Relaxed structures: In3ScN4

In In3ScN4, every Sc atom was replaced by B or Ga. Each began in the structure of In3ScN4, and the atoms and the lattice relaxed within its symmetry.

In3ScN4 (P3m1), relaxed in LDA (our DFT code):
{"group": "P3m1", "cell": {"a": 3.501, "c": 11.084}, "sites": [["In", "1a", 0, 0, 0.2504], ["In", "1c", "2/3", "1/3", 0.5056], ["In", "1c", "2/3", "1/3", 0.995], ["N", "1a", 0, 0, 0.0564], ["N", "1a", 0, 0, 0.5669], ["N", "1c", "2/3", "1/3", 0.3114], ["N", "1c", "2/3", "1/3", 0.8011], ["Sc", "1a", 0, 0, 0.7532]]}

In3ScN4 (P3m1), relaxed in r2SCAN+rVV10 (our DFT code):
{"group": "P3m1", "cell": {"a": 3.537, "c": 11.188}, "sites": [["In", "1a", 0, 0, 0.2505], ["In", "1c", "2/3", "1/3", 0.505], ["In", "1c", "2/3", "1/3", 0.9958], ["N", "1a", 0, 0, 0.0565], ["N", "1a", 0, 0, 0.5664], ["N", "1c", "2/3", "1/3", 0.311], ["N", "1c", "2/3", "1/3", 0.8016], ["Sc", "1a", 0, 0, 0.7532]]}

In3BN4 (P3m1), unstable to distortion according to a learned potential, relaxed in r2SCAN+rVV10 (our DFT code):
{"group": "P3m1", "cell": {"a": 3.339, "c": 10.917}, "sites": [["B", "1a", 0, 0, 0.7311], ["In", "1a", 0, 0, 0.2487], ["In", "1c", "2/3", "1/3", 0.5221], ["In", "1c", "2/3", "1/3", 0.9751], ["N", "1a", 0, 0, 0.0559], ["N", "1a", 0, 0, 0.5983], ["N", "1c", "2/3", "1/3", 0.3293], ["N", "1c", "2/3", "1/3", 0.7795]]}

In3GaN4 (P3m1), relaxed in LDA (our DFT code):
{"group": "P3m1", "cell": {"a": 3.413, "c": 11.139}, "sites": [["Ga", "1a", 0, 0, 0.7468], ["In", "1a", 0, 0, 0.2491], ["In", "1c", "2/3", "1/3", 0.5084], ["In", "1c", "2/3", "1/3", 0.9896], ["N", "1a", 0, 0, 0.0578], ["N", "1a", 0, 0, 0.5753], ["N", "1c", "2/3", "1/3", 0.3171], ["N", "1c", "2/3", "1/3", 0.796]]}

In3GaN4 (P3m1), relaxed in r2SCAN+rVV10 (our DFT code):
{"group": "P3m1", "cell": {"a": 3.445, "c": 11.223}, "sites": [["Ga", "1a", 0, 0, 0.7465], ["In", "1a", 0, 0, 0.2493], ["In", "1c", "2/3", "1/3", 0.5088], ["In", "1c", "2/3", "1/3", 0.9896], ["N", "1a", 0, 0, 0.0577], ["N", "1a", 0, 0, 0.5752], ["N", "1c", "2/3", "1/3", 0.3171], ["N", "1c", "2/3", "1/3", 0.7957]]}

In3GaN4 (P3m1), held on the lattice of In3ScN4, relaxed in r2SCAN (our DFT code):
{"group": "P3m1", "cell": {"a": 3.544, "c": 11.228}, "sites": [["Ga", "1a", 0, 0, 0.7464], ["In", "1a", 0, 0, 0.2511], ["In", "1c", "2/3", "1/3", 0.5105], ["In", "1c", "2/3", "1/3", 0.9916], ["N", "1a", 0, 0, 0.0564], ["N", "1a", 0, 0, 0.5732], ["N", "1c", "2/3", "1/3", 0.3157], ["N", "1c", "2/3", "1/3", 0.7951]]}

In3GaN4 (P3m1), held on the lattice of In3ScN4, relaxed in PBEsol (VASP):
{"group": "P3m1", "cell": {"a": 3.535, "c": 11.2}, "sites": [["Ga", "1a", 0, 0, 0.7468], ["In", "1a", 0, 0, 0.2509], ["In", "1c", "2/3", "1/3", 0.5102], ["In", "1c", "2/3", "1/3", 0.9916], ["N", "1a", 0, 0, 0.0564], ["N", "1a", 0, 0, 0.5732], ["N", "1c", "2/3", "1/3", 0.3156], ["N", "1c", "2/3", "1/3", 0.7953]]}

In3GaN4 (P3m1), held on the lattice of In3ScN4, relaxed in LDA (our DFT code):
{"group": "P3m1", "cell": {"a": 3.501, "c": 11.085}, "sites": [["Ga", "1a", 0, 0, 0.747], ["In", "1a", 0, 0, 0.2509], ["In", "1c", "2/3", "1/3", 0.5102], ["In", "1c", "2/3", "1/3", 0.9916], ["N", "1a", 0, 0, 0.0564], ["N", "1a", 0, 0, 0.5732], ["N", "1c", "2/3", "1/3", 0.3155], ["N", "1c", "2/3", "1/3", 0.7952]]}

In3GaN4 (P3m1), held on the lattice of In3ScN4, relaxed in r2SCAN+rVV10 (our DFT code):
{"group": "P3m1", "cell": {"a": 3.537, "c": 11.188}, "sites": [["Ga", "1a", 0, 0, 0.7466], ["In", "1a", 0, 0, 0.2512], ["In", "1c", "2/3", "1/3", 0.5105], ["In", "1c", "2/3", "1/3", 0.9917], ["N", "1a", 0, 0, 0.0563], ["N", "1a", 0, 0, 0.5732], ["N", "1c", "2/3", "1/3", 0.3156], ["N", "1c", "2/3", "1/3", 0.7949]]}
